Relaxed structures: BiBr3

In a sheet of BiBr3, a fraction x of the Br atoms was replaced by Cl. Every composition used one cell of 8 atoms with 6 of these sites, and the atoms and the in-plane lattice relaxed.

A sheet of BiBr3, relaxed in r2SCAN (VASP):
8
Lattice="7.2633 -0.0008 0 -3.631 6.2906 0 0 0 16.3865" pbc="T T F"
Br -0.536 0.929 6.529
Br 2.889 3.145 6.529
Br -0.536 5.361 6.529
Bi 1.816 1.048 8.193
Bi 1.816 5.242 8.193
Br 4.168 0.929 9.857
Br 0.743 3.145 9.857
Br -3.095 5.361 9.857

A sheet of BiBr3, relaxed in LAK (VASP):
8
Lattice="7.2981 -0.0008 0 -3.6484 6.3208 0 0 0 16.3865" pbc="T T F"
Br -0.557 0.966 6.522
Br 2.94 3.16 6.522
Br -0.557 5.355 6.522
Bi 1.825 1.053 8.193
Bi 1.825 5.267 8.193
Br 4.207 0.965 9.865
Br 0.71 3.16 9.865
Br -3.091 5.355 9.865

A sheet of BiBr3, relaxed in WC (SIESTA):
8
Lattice="7.2729 -0.0008 0 -3.6358 6.2989 0 0 0 16.3865" pbc="T T F"
Br -0.531 0.92 6.513
Br 2.881 3.149 6.513
Br -0.531 5.378 6.513
Bi 1.818 1.05 8.193
Bi 1.819 5.249 8.193
Br 4.168 0.92 9.874
Br 0.756 3.149 9.874
Br -3.105 5.379 9.874

A sheet of Bi2Br5Cl, relaxed in r2SCAN (VASP):
8
Lattice="7.1958 0.0466 0 -3.5562 6.2557 0 0 0 16.3269" pbc="T T F"
Br -0.541 0.955 6.523
Br 2.918 3.16 6.523
Br -0.505 5.332 6.498
Bi 1.808 1.062 8.176
Bi 1.836 5.248 8.176
Cl 4.087 0.869 9.691
Br 0.782 3.17 9.86
Br -3.021 5.366 9.86

A sheet of Bi2Br5Cl, relaxed in PBEsol (GPAW):
8
Lattice="7.139 0.0457 0 -3.5286 6.2062 0 0 0 16.3269" pbc="T T F"
Br -0.532 0.939 6.518
Br 2.884 3.135 6.518
Br -0.497 5.297 6.496
Bi 1.794 1.055 8.176
Bi 1.822 5.207 8.176
Cl 4.05 0.856 9.697
Br 0.783 3.144 9.863
Br -3.002 5.33 9.863

A sheet of Bi2Br5Cl, relaxed in LAK (VASP):
8
Lattice="7.2262 0.0613 0 -3.5587 6.2895 0 0 0 16.3269" pbc="T T F"
Br 6.654 1.065 6.521
Br 2.989 3.182 6.521
Br -0.519 5.328 6.492
Bi 1.813 1.074 8.17
Bi 1.858 5.282 8.17
Cl 4.11 0.891 9.694
Br 0.772 3.2 9.869
Br -3.007 5.382 9.869

A sheet of Bi2Br5Cl, relaxed in WC (SIESTA):
8
Lattice="7.2148 0.0402 0 -3.5713 6.269 0 0 0 16.3269" pbc="T T F"
Br -0.531 0.942 6.506
Br 2.903 3.166 6.506
Br -0.502 5.358 6.48
Bi 1.813 1.062 8.178
Bi 1.836 5.256 8.178
Cl 4.094 0.862 9.718
Br 0.786 3.171 9.871
Br -3.04 5.38 9.871

A sheet of Bi2Br3Cl3, relaxed in r2SCAN (VASP):
8
Lattice="7.1435 0.0058 0 -3.5654 6.177 0 0 0 16.2689" pbc="T T F"
Br 2.874 3.118 6.46
Br -0.559 5.253 6.46
Cl -0.513 0.888 6.651
Bi 1.78 1.038 8.148
Bi 1.789 5.161 8.148
Cl 4.031 0.859 9.672
Cl 0.818 3.122 9.672
Br -3.052 5.287 9.865

A sheet of Bi2Br3Cl3, relaxed in PBEsol (GPAW):
8
Lattice="7.0847 0.0022 0 -3.5392 6.1315 0 0 0 16.2689" pbc="T T F"
Br 2.84 3.093 6.458
Br -0.554 5.221 6.458
Cl -0.502 0.87 6.641
Bi 1.764 1.032 8.148
Bi 1.77 5.122 8.148
Cl 3.996 0.844 9.677
Cl 0.816 3.096 9.677
Br -3.033 5.255 9.867

A sheet of Bi2Br3Cl3, relaxed in LAK (VASP):
8
Lattice="7.1931 0.0122 0 -3.5847 6.2104 0 0 0 16.2689" pbc="T T F"
Br 2.944 3.14 6.459
Br -0.583 5.244 6.459
Cl -0.534 0.926 6.651
Bi 1.792 1.043 8.142
Bi 1.809 5.192 8.142
Cl 4.056 0.876 9.674
Cl 0.821 3.148 9.674
Br -3.064 5.309 9.876

A sheet of Bi2Br3Cl3, relaxed in WC (SIESTA):
8
Lattice="7.1682 -0.0045 0 -3.5867 6.2139 0 0 0 16.2689" pbc="T T F"
Br 2.856 3.134 6.448
Br -0.561 5.304 6.448
Cl -0.5 0.867 6.622
Bi 1.786 1.043 8.151
Bi 1.785 5.184 8.151
Cl 4.045 0.852 9.692
Cl 0.821 3.133 9.692
Br -3.074 5.326 9.873

A sheet of Bi2BrCl5, relaxed in r2SCAN (VASP):
8
Lattice="7.0972 -0.0596 0 -3.5989 6.1174 0 0 0 16.2108" pbc="T T F"
Br -0.585 5.163 6.416
Cl -0.484 0.887 6.59
Cl 2.76 3.053 6.59
Bi 1.773 1.001 8.12
Bi 1.73 5.065 8.12
Cl 4.027 0.799 9.659
Cl 0.788 3.035 9.674
Cl 3.984 5.228 9.674

A sheet of Bi2BrCl5, relaxed in LAK (VASP):
8
Lattice="7.1583 -0.0756 0 -3.6434 6.1622 0 0 0 16.2108" pbc="T T F"
Br -0.63 5.145 6.422
Cl -0.498 0.925 6.589
Cl 2.808 3.074 6.589
Bi 1.789 1 8.112
Bi 1.729 5.093 8.112
Cl 4.061 0.797 9.656
Cl 0.802 3.05 9.682
Cl 3.998 5.262 9.682

A sheet of Bi2BrCl5, relaxed in WC (SIESTA):
8
Lattice="7.1311 -0.0501 0 -3.6077 6.1514 0 0 0 16.2108" pbc="T T F"
Br -0.565 5.221 6.408
Cl -0.477 0.866 6.565
Cl 2.75 3.07 6.565
Bi 1.781 1.011 8.124
Bi 1.747 5.099 8.124
Cl 4.044 0.804 9.674
Cl 0.799 3.061 9.692
Cl -3.117 5.323 9.692

A sheet of BiCl3, relaxed in r2SCAN (VASP):
8
Lattice="7.025 -0.0007 0 -3.5119 6.0842 0 0 0 16.1818" pbc="T T F"
Cl -0.489 0.848 6.541
Cl 2.736 3.042 6.541
Cl -0.489 5.236 6.541
Bi 1.756 1.014 8.091
Bi 1.757 5.07 8.091
Cl 4.002 0.848 9.641
Cl 0.777 3.042 9.641
Cl -3.022 5.236 9.641

A sheet of BiCl3, relaxed in LAK (VASP):
8
Lattice="7.0791 -0.0007 0 -3.5389 6.1311 0 0 0 16.1818" pbc="T T F"
Cl -0.501 0.868 6.542
Cl 2.772 3.065 6.542
Cl -0.5 5.263 6.542
Bi 1.77 1.022 8.091
Bi 1.77 5.109 8.091
Cl 4.041 0.867 9.64
Cl 0.768 3.065 9.64
Cl -3.038 5.263 9.64

A sheet of BiCl3, relaxed in WC (SIESTA):
8
Lattice="7.0683 -0.0007 0 -3.5335 6.1217 0 0 0 16.1818" pbc="T T F"
Cl -0.484 0.838 6.523
Cl 2.735 3.06 6.523
Cl -0.483 5.283 6.523
Bi 1.767 1.02 8.091
Bi 1.768 5.101 8.091
Cl 4.018 0.838 9.659
Cl 0.799 3.061 9.659
Cl -3.05 5.283 9.659
